Relaxed structures: La3Al3N2O6

One point defect at a time was put into La3Al3N2O6: La-on-Al antisite (3-fold site); La vacancy (next to 1 N and 3 O). The perfect cell has 28 atoms. Its lattice was held, and the atoms relaxed.

A neutral La-on-Al antisite (3-fold site) in La3Al3N2O6 (Cm), 28-atom cell, relaxed in PBEsol (VASP):
28
Lattice="2.0067 -2.9228 5.7354 6.2009 2.9228 -0.0635 -4.1942 5.8455 5.7989" pbc="T T T"
O -0.288 1.934 1.733
La 5.448 2.95 2.694
La 1.709 2.853 3.007
O 1.496 -0.229 3.058
O 3.575 1.481 4.02
O 3.641 4.336 4.021
O 5.889 -0.019 4.329
O -0.367 3.062 4.298
Al 4.929 1.282 5.248
Al -1.406 4.303 5.233
Al -1.229 1.721 5.29
La 2.019 -0.006 5.401
La 1.957 5.772 5.377
N 5.682 2.94 5.458
N -0.505 5.81 5.684
N -1.845 2.971 6.54
N 4.486 0.038 6.572
O 1.248 1.675 6.948
O 1.543 6.986 7.331
O 1.848 4.472 7.49
Al 2.154 2.839 7.749
La 5.913 3.121 7.997
La -0.232 5.588 8.125
O 3.538 2.397 8.632
La 3.575 6.057 8.667
O -0.899 1.511 9.931
O -0.696 4.299 10.064
Al 0.755 4.514 11.088

A neutral La vacancy (next to 1 N and 3 O) in La3Al3N2O6 (Cm), 28-atom cell, spin-polarized, relaxed in PBEsol (VASP):
27
Lattice="2.0067 -2.9228 5.7354 6.2009 2.9228 -0.0635 -4.1942 5.8455 5.7989" pbc="T T T"
O -0.564 1.542 1.689
Al 0.077 0.018 2.11
O 1.568 0.289 2.903
La 1.742 2.901 3.135
O 3.415 4.336 4.135
O 3.317 1.516 4.275
O -2.679 4.352 4.324
O -0.312 2.918 4.448
O 5.794 0.078 4.477
Al 4.878 4.459 5.088
Al 4.782 1.371 5.244
Al -1.195 4.344 5.231
La 1.854 -0.231 5.321
La 1.92 6 5.412
N 5.623 2.926 5.618
N -0.478 5.9 5.743
N -1.778 2.936 6.423
N 4.417 0.044 6.579
O 1.499 4.332 7.12
O 1.567 1.325 7.206
O 1.437 7.302 7.36
Al 2.164 2.862 7.646
La 5.892 3.029 8.078
La -0.165 5.73 8.252
O 3.494 2.635 8.701
O -0.698 4.372 10.061
Al 0.723 4.55 11.079
